Relaxed structures: MgZn2O3

In MgZn2O3, one Mg atom in 6 (site 1 of 2) was replaced by Cu, In or Au. All runs used one cell of 36 atoms, in which the atoms and the lattice relaxed.

MgZn2O3 (P3m1), relaxed in PBE:
{"group": "P3m1", "cell": {"a": 3.291, "c": 15.709}, "sites": [["Mg", "1b", "1/3", "2/3", 0.3308], ["Mg", "1b", "1/3", "2/3", 0.9987], ["O", "1b", "1/3", "2/3", 0.1262], ["O", "1b", "1/3", "2/3", 0.4584], ["O", "1b", "1/3", "2/3", 0.7949], ["O", "1c", "2/3", "1/3", 0.2945], ["O", "1c", "2/3", "1/3", 0.6272], ["O", "1c", "2/3", "1/3", 0.9623], ["Zn", "1b", "1/3", "2/3", 0.6667], ["Zn", "1c", "2/3", "1/3", 0.1671], ["Zn", "1c", "2/3", "1/3", 0.4991], ["Zn", "1c", "2/3", "1/3", 0.8347]]}

Cu substituting for Mg (site 1 of 2) in MgZn2O3 (P3m1), 1 in 6, spin-polarized, relaxed in PBE:
{"group": "P31m", "cell": {"a": 5.701, "c": 15.701}, "sites": [["Cu", "1a", 0, 0, 0.0011], ["Mg", "1a", 0, 0, 0.3315], ["Mg", "2b", "1/3", "2/3", 0.3301], ["Mg", "2b", "1/3", "2/3", 0.9992], ["O", "1a", 0, 0, 0.1249], ["O", "1a", 0, 0, 0.4585], ["O", "1a", 0, 0, 0.7939], ["O", "2b", "1/3", "2/3", 0.1269], ["O", "2b", "1/3", "2/3", 0.4575], ["O", "2b", "1/3", "2/3", 0.7954], ["O", "3c", 0, 0.332, 0.2936], ["O", "3c", 0, 0.334, 0.6269], ["O", "3c", 0, 0.3393, 0.9625], ["Zn", "1a", 0, 0, 0.6662], ["Zn", "2b", "1/3", "2/3", 0.6676], ["Zn", "3c", 0, 0.3312, 0.8356], ["Zn", "3c", 0, 0.3341, 0.4993], ["Zn", "3c", 0, 0.3355, 0.1663]]}

In substituting for Mg (site 1 of 2) in MgZn2O3 (P3m1), 1 in 6, relaxed in PBE:
{"group": "P31m", "cell": {"a": 5.748, "c": 15.846}, "sites": [["In", "1a", 0, 0, 0.9989], ["Mg", "1a", 0, 0, 0.3324], ["Mg", "2b", "1/3", "2/3", 0.0001], ["Mg", "2b", "1/3", "2/3", 0.3347], ["O", "1a", 0, 0, 0.1333], ["O", "1a", 0, 0, 0.4586], ["O", "1a", 0, 0, 0.7965], ["O", "2b", "1/3", "2/3", 0.126], ["O", "2b", "1/3", "2/3", 0.4604], ["O", "2b", "1/3", "2/3", 0.7923], ["O", "3c", 0, 0.3318, 0.6275], ["O", "3c", 0, 0.3351, 0.2966], ["O", "3c", 0, 0.3496, 0.9587], ["Zn", "1a", 0, 0, 0.6656], ["Zn", "2b", "1/3", "2/3", 0.663], ["Zn", "3c", 0, 0.3319, 0.4998], ["Zn", "3c", 0, 0.3371, 0.827], ["Zn", "3c", 0, 0.3422, 0.1715]]}

Au substituting for Mg (site 1 of 2) in MgZn2O3 (P3m1), 1 in 6, spin-polarized, relaxed in PBE:
{"group": "P31m", "cell": {"a": 5.704, "c": 15.972}, "sites": [["Au", "1a", 0, 0, 0.0155], ["Mg", "1a", 0, 0, 0.3271], ["Mg", "2b", "1/3", "2/3", 0.3362], ["Mg", "2b", "1/3", "2/3", 0.9985], ["O", "1a", 0, 0, 0.1544], ["O", "1a", 0, 0, 0.4546], ["O", "1a", 0, 0, 0.7909], ["O", "2b", "1/3", "2/3", 0.1254], ["O", "2b", "1/3", "2/3", 0.4605], ["O", "2b", "1/3", "2/3", 0.7887], ["O", "3c", 0, 0.3317, 0.6245], ["O", "3c", 0, 0.3409, 0.2975], ["O", "3c", 0, 0.359, 0.9532], ["Zn", "1a", 0, 0, 0.6651], ["Zn", "2b", "1/3", "2/3", 0.6633], ["Zn", "3c", 0, 0.3296, 0.4989], ["Zn", "3c", 0, 0.3336, 0.8297], ["Zn", "3c", 0, 0.3483, 0.1725]]}
